Monoclinic Li2MgY3S6 from first principles

Li2MgY3S6 was modelled from CaYS2 (R-3m) by replacing 66.7% of the Ca by Li in an ordered pattern, then replacing Ca by Mg.

Our DFT code relaxed the cell in r2SCAN, with our DFT code's soft PAW datasets, plane waves to 500 eV, Gaussian smearing of 0.1 eV. A copy was also relaxed with the hybrid HSE06 (our DFT code) and PBEsol (our DFT code).

Computing times, on virtual CPUs of a shared AMD EPYC server
Method | k-points | One run
r2SCAN (our DFT code) | 6×6×5 | 81 s on 1 CPU
PBEsol (our DFT code) | 6×6×5 | 44 s on 1 CPU
r2SCAN-L (VASP) | 6×6×5 | not given
r2SCAN+SOC (our DFT code) | 6×6×5 | 84 s on 2 CPUs
HSE06 (our DFT code) | 6×6×5 | 78 s on 6 CPUs
One run is the wall time to compute the 12-atom cell from scratch, at fixed geometry with those k-points, plus any analysis of its bands, orbitals and charges, which differs between methods.

The formation energy's elemental references include the S8 molecule. HSE06 tends to make a metal's bands too wide and its moments too large, so a GGA is often nearer to measurement. The density of states is a broadened average over interpolated bands, and can be 20% or more from the value at the Fermi level itself.

{"space_group": "C2/m (No. 12)", "abc_angstrom": [6.665, 11.546, 6.586], "angles": [90, 109.64, 90], "sites": [["S", "8j", 0.2441, 0.164, 0.2398], ["S", "4i", 0.753, 0, 0.2414], ["Li", "4g", 0, 0.3344, 0], ["Mg", "2a", 0, 0, 0], ["Y", "4h", 0, 0.1686, 0.5], ["Y", "2d", 0, 0.5, 0.5]]}

Property | Method and value
Formation energy (eV/atom) | r2SCAN gives −2.082, HSE06 gives −1.989, PBEsol gives −1.876
Volume per atom (Å³) | r2SCAN gives 19.89, HSE06 gives 19.69, PBEsol gives 19.20
Bulk modulus (GPa) | r2SCAN gives 64, HSE06 gives 64, PBEsol gives 65
Density of states within 0.4 eV of E_F (states/eV per atom) | r2SCAN gives 0.23, HSE06 gives 0.20, PBEsol gives 0.22
Shear modulus (GPa) | r2SCAN gives 40, HSE06 gives 40, PBEsol gives 41
Debye temperature from elasticity (K) | r2SCAN gives 417, HSE06 gives 414, PBEsol gives 416

It has no band gap in r2SCAN, and the states at the Fermi level are mainly Y d. It has none in HSE06 either.

At 0 K, PBEsol finds no imaginary vibration at the zone centre.